Relaxed structures: Mg7YZn5

In Mg7YZn5, one Zn atom in 10 (12-fold site) was replaced by Ga or Cd. All runs used one cell of 26 atoms, in which the atoms and the lattice relaxed.

Mg7YZn5 (C2), relaxed in r2SCAN (our DFT code):
{"group": "C2", "cell": {"a": 10.902, "b": 9.648, "c": 5.378, "beta": 119.38}, "sites": [["Mg", "2a", 0, 0.353, 0], ["Mg", "2a", 0, 0.659, 0], ["Mg", "2b", 0, 0.2261, 0.5], ["Mg", "4c", 0.1527, 0.5093, 0.6535], ["Mg", "4c", 0.2046, 0.0032, 0.7047], ["Y", "2a", 0, 0.999, 0], ["Zn", "2b", 0, 0.7914, 0.5], ["Zn", "4c", 0.2435, 0.756, 0.4936], ["Zn", "4c", 0.2439, 0.756, 0.9937]]}

Mg7YZn5 (C2), relaxed in PBEsol (our DFT code):
{"group": "C2", "cell": {"a": 10.848, "b": 9.611, "c": 5.353, "beta": 119.37}, "sites": [["Mg", "2a", 0, 0.2259, 0], ["Mg", "2b", 0, 0.3519, 0.5], ["Mg", "2b", 0, 0.659, 0.5], ["Mg", "4c", 0.1534, 0.5094, 0.1543], ["Mg", "4c", 0.2035, 0.0034, 0.2037], ["Y", "2b", 0, 0.9979, 0.5], ["Zn", "2a", 0, 0.7913, 0], ["Zn", "4c", 0.2429, 0.7565, 0.9927], ["Zn", "4c", 0.2433, 0.7565, 0.4934]]}

Mg7YZn5 (C2), relaxed in SOGGA (VASP):
{"group": "C2", "cell": {"a": 10.832, "b": 9.599, "c": 5.34, "beta": 119.36}, "sites": [["Mg", "2a", 0, 0.3518, 0], ["Mg", "2a", 0, 0.6586, 0], ["Mg", "2b", 0, 0.2258, 0.5], ["Mg", "4c", 0.1532, 0.5094, 0.654], ["Mg", "4c", 0.2035, 0.0036, 0.7037], ["Y", "2a", 0, 0.9976, 0], ["Zn", "2b", 0, 0.7909, 0.5], ["Zn", "4c", 0.2426, 0.7567, 0.4924], ["Zn", "4c", 0.2429, 0.7567, 0.993]]}

Mg7YZn5 (C2), relaxed in HSE06 (our DFT code):
{"group": "C2", "cell": {"a": 11.009, "b": 9.74, "c": 5.427, "beta": 119.37}, "sites": [["Mg", "2a", 0, 0.3533, 0], ["Mg", "2a", 0, 0.6586, 0], ["Mg", "2b", 0, 0.2249, 0.5], ["Mg", "4c", 0.1525, 0.5084, 0.6534], ["Mg", "4c", 0.2046, 0.0038, 0.7048], ["Y", "2a", 0, 0.9994, 0], ["Zn", "2b", 0, 0.7932, 0.5], ["Zn", "4c", 0.2437, 0.756, 0.4939], ["Zn", "4c", 0.2441, 0.7559, 0.9938]]}

Ga substituting for Zn (12-fold site) in Mg7YZn5 (C2), 1 in 10, relaxed in r2SCAN (our DFT code):
26
Lattice="2.6993 4.7687 -4.8226 -2.6993 -4.7687 -4.8226 -8.0596 4.747 4.8226" pbc="T T T"
Zn -1.34 2.402 -7.19
Zn 1.353 2.414 -7.184
Mg -5.376 2.814 -4.792
Mg 0.009 2.758 -4.782
Mg -2.688 -1.458 -4.741
Mg -2.691 1.447 -4.741
Mg -5.385 0 -3.289
Mg 0.01 4.763 -2.654
Mg -5.37 4.752 -2.636
Zn -6.728 -2.327 -2.356
Zn -9.411 2.295 -2.356
Zn -6.72 2.312 -2.355
Zn -4.033 2.344 -2.361
Zn -1.34 2.356 -2.367
Zn -8.069 -0.016 -2.019
Ga -2.69 -0.005 -1.97
Mg -8.067 4.729 -1.411
Mg -2.673 4.776 -1.411
Y -5.359 -0.016 -0.006
Y -0.021 0.005 -0.006
Mg -8.063 1.922 0.031
Mg -2.689 2 0.041
Mg -5.39 3.296 0.09
Mg -5.35 6.208 0.09
Mg -8.054 4.737 1.533
Zn -6.719 2.424 2.468

Ga substituting for Zn (12-fold site) in Mg7YZn5 (C2), 1 in 10, relaxed in PBEsol (our DFT code):
26
Lattice="2.6884 4.7476 -4.8039 -2.6883 -4.7475 -4.8038 -8.0244 4.7244 4.8038" pbc="T T T"
Zn -1.335 2.397 -7.157
Zn 1.349 2.408 -7.151
Mg -5.353 2.816 -4.771
Mg 0.009 2.75 -4.76
Mg -2.676 -1.457 -4.723
Mg -2.681 1.446 -4.723
Mg -5.362 0 -3.278
Mg -5.346 4.73 -2.625
Mg 0.01 4.742 -2.65
Zn -1.333 2.339 -2.353
Zn -6.697 -2.311 -2.341
Zn -9.372 2.276 -2.341
Zn -6.69 2.295 -2.341
Zn -4.017 2.329 -2.348
Zn -8.035 -0.017 -2.015
Ga -2.678 -0.006 -1.959
Mg -8.033 4.704 -1.416
Mg -2.659 4.756 -1.416
Y -5.333 -0.018 -0.017
Y -0.024 0.006 -0.017
Mg -8.028 1.897 0.033
Mg -2.677 1.986 0.044
Mg -5.368 3.274 0.09
Mg -5.325 6.186 0.09
Mg -8.018 4.713 1.526
Zn -6.691 2.417 2.462

Ga substituting for Zn (12-fold site) in Mg7YZn5 (C2), 1 in 10, relaxed in SOGGA (VASP):
26
Lattice="2.6816 4.7399 -4.798 -2.6816 -4.7399 -4.798 -8.0067 4.7182 4.798" pbc="T T T"
Zn -1.334 2.403 -7.142
Zn 1.346 2.411 -7.139
Mg 0.009 2.748 -4.752
Mg -5.341 2.811 -4.763
Mg -2.669 -1.454 -4.717
Mg -2.675 1.444 -4.717
Mg -5.35 0 -3.278
Mg -5.335 4.724 -2.623
Mg 0.01 4.734 -2.648
Zn -6.683 -2.304 -2.336
Zn -9.35 2.271 -2.336
Zn -6.674 2.288 -2.335
Zn -4.008 2.318 -2.341
Zn -1.329 2.326 -2.344
Zn -8.016 -0.016 -2.016
Ga -2.672 -0.005 -1.96
Mg -8.015 4.7 -1.418
Mg -2.654 4.747 -1.418
Y -5.322 -0.016 -0.023
Y -0.023 0.005 -0.023
Mg -8.01 1.897 0.035
Mg -2.671 1.981 0.046
Mg -5.355 3.271 0.09
Mg -5.314 6.176 0.09
Mg -8.001 4.707 1.52
Zn -6.677 2.42 2.463

Ga substituting for Zn (12-fold site) in Mg7YZn5 (C2), 1 in 10, relaxed in HSE06 (our DFT code):
26
Lattice="2.7244 4.8131 -4.8663 -2.7244 -4.8131 -4.8663 -8.1334 4.7906 4.8663" pbc="T T T"
Zn -1.35 2.425 -7.255
Zn 1.365 2.44 -7.247
Mg -2.712 -1.469 -4.789
Mg -2.716 1.458 -4.789
Mg -5.425 2.843 -4.829
Mg 0.008 2.783 -4.819
Mg -5.429 0 -3.324
Mg -5.419 4.796 -2.669
Mg 0.01 4.807 -2.685
Zn -6.789 -2.351 -2.379
Zn -9.498 2.317 -2.379
Zn -6.783 2.335 -2.379
Zn -4.069 2.362 -2.38
Zn -1.354 2.377 -2.389
Zn -8.143 -0.017 -2.028
Ga -2.714 -0.006 -1.968
Mg -8.142 4.772 -1.42
Mg -2.696 4.82 -1.42
Y -5.402 -0.016 -0.005
Y -0.027 0.005 -0.005
Mg -8.137 1.936 0.037
Mg -2.713 2.019 0.047
Mg -5.44 3.327 0.08
Mg -5.398 6.265 0.08
Mg -8.134 4.78 1.542
Zn -6.779 2.444 2.487

Cd substituting for Zn (12-fold site) in Mg7YZn5 (C2), 1 in 10, relaxed in r2SCAN (our DFT code):
26
Lattice="2.7088 4.7968 -4.8337 -2.7088 -4.7968 -4.8337 -8.0995 4.7817 4.8337" pbc="T T T"
Zn -1.352 2.38 -7.22
Mg -2.698 -1.471 -4.772
Mg -2.706 1.463 -4.772
Mg -5.408 2.824 -4.805
Mg 0.01 2.762 -4.795
Y -8.078 4.793 -4.803
Y -2.717 4.778 -4.803
Mg -5.45 0.001 -3.28
Mg 0.007 4.793 -2.687
Mg -5.397 4.785 -2.644
Zn -6.765 -2.346 -2.356
Zn -9.447 2.323 -2.356
Zn -6.758 2.341 -2.359
Zn -4.055 2.411 -2.39
Zn -1.343 2.41 -2.387
Zn -6.74 7.16 -2.39
Zn -4.037 7.23 -2.359
Zn -8.106 -0.011 -1.991
Cd -2.702 -0.004 -2
Mg -8.106 4.757 -1.409
Mg -2.689 4.813 -1.409
Mg -8.096 1.95 0.028
Mg -2.705 2.027 0.039
Mg -5.413 3.324 0.097
Mg -5.381 6.247 0.097
Mg -8.053 4.773 1.554

Cd substituting for Zn (12-fold site) in Mg7YZn5 (C2), 1 in 10, relaxed in PBEsol (our DFT code):
26
Lattice="2.6985 4.7742 -4.8133 -2.6985 -4.7742 -4.8132 -8.0585 4.7534 4.8132" pbc="T T T"
Zn -1.344 2.37 -7.188
Mg -2.686 -1.471 -4.751
Mg -2.692 1.461 -4.751
Mg -5.381 2.82 -4.783
Mg 0.011 2.758 -4.775
Y -8.039 4.766 -4.787
Y -2.699 4.752 -4.787
Mg -5.421 -0.001 -3.261
Mg 0.009 4.769 -2.679
Mg -5.369 4.759 -2.634
Zn -4.034 2.394 -2.378
Zn -1.336 2.394 -2.375
Zn -6.704 7.124 -2.378
Zn -6.733 -2.333 -2.344
Zn -9.402 2.301 -2.344
Zn -6.724 2.322 -2.346
Zn -4.015 7.195 -2.346
Zn -8.068 -0.016 -1.985
Cd -2.689 -0.005 -1.992
Mg -8.065 4.727 -1.41
Mg -2.673 4.79 -1.41
Mg -8.056 1.923 0.03
Mg -2.691 2.006 0.038
Mg -5.388 3.297 0.096
Mg -5.35 6.22 0.096
Mg -8.016 4.744 1.552

Cd substituting for Zn (12-fold site) in Mg7YZn5 (C2), 1 in 10, relaxed in SOGGA (VASP):
26
Lattice="2.6902 4.7651 -4.8071 -2.6902 -4.7651 -4.8071 -8.0412 4.7484 4.8071" pbc="T T T"
Zn -1.343 2.372 -7.176
Mg -5.369 2.817 -4.775
Mg 0.01 2.753 -4.767
Y -2.694 4.745 -4.788
Y -8.022 4.76 -4.788
Mg -2.679 -1.467 -4.744
Mg -2.687 1.458 -4.744
Mg -5.406 0 -3.262
Mg 0.007 4.761 -2.678
Mg -5.358 4.753 -2.631
Zn -4.027 2.386 -2.371
Zn -1.333 2.385 -2.369
Zn -6.69 7.119 -2.371
Zn -6.716 -2.323 -2.338
Zn -9.381 2.298 -2.338
Zn -6.707 2.313 -2.339
Zn -4.01 7.192 -2.339
Zn -8.049 -0.012 -1.986
Cd -2.683 -0.004 -1.992
Mg -8.048 4.723 -1.411
Mg -2.669 4.782 -1.411
Mg -8.038 1.924 0.033
Mg -2.686 2.004 0.04
Mg -5.376 3.295 0.097
Mg -5.341 6.21 0.097
Mg -8.001 4.74 1.545

Cd substituting for Zn (12-fold site) in Mg7YZn5 (C2), 1 in 10, relaxed in HSE06 (our DFT code):
26
Lattice="2.7337 4.8397 -4.8775 -2.7337 -4.8397 -4.8775 -8.1744 4.8247 4.8775" pbc="T T T"
Zn -1.36 2.4 -7.289
Zn -4.093 2.471 -7.256
Mg -2.723 -1.481 -4.82
Mg -2.731 1.474 -4.82
Mg 0.009 2.791 -4.835
Mg -5.459 2.852 -4.844
Y -8.154 4.838 -4.841
Y -2.74 4.819 -4.841
Mg -5.497 0.001 -3.312
Mg -5.447 4.828 -2.677
Mg 0.007 4.836 -2.719
Zn -9.535 2.346 -2.378
Zn -6.821 2.365 -2.382
Zn -4.089 2.433 -2.414
Zn -1.36 2.432 -2.411
Zn -6.806 7.224 -2.414
Zn -4.074 7.292 -2.382
Zn -8.181 -0.011 -1.998
Cd -2.727 -0.004 -2.008
Mg -8.18 4.8 -1.417
Mg -2.715 4.856 -1.417
Mg -8.169 1.965 0.034
Mg -2.73 2.041 0.043
Mg -5.464 3.355 0.09
Mg -5.431 6.302 0.09
Mg -8.132 4.816 1.565
